Relaxed structures: HfZr2NbO8

In HfZr2NbO8, every Hf atom was replaced by Si, Ge, Sn or Ta. Each began in the structure of HfZr2NbO8, and the atoms and the lattice relaxed within its symmetry.

GeZr2NbO8 (P-4m2), held on the lattice of HfZr2NbO8, relaxed in PBEsol (VASP):
{"group": "P-4m2", "cell": {"a": 3.564, "c": 10.214}, "sites": [["Ge", "1b", 0.5, 0.5, 0], ["Nb", "1c", 0.5, 0.5, 0.5], ["O", "2g", 0, 0.5, 0.0889], ["O", "2g", 0, 0.5, 0.352], ["O", "2g", 0, 0.5, 0.5895], ["O", "2g", 0, 0.5, 0.8426], ["Zr", "2e", 0, 0, 0.2448]]}
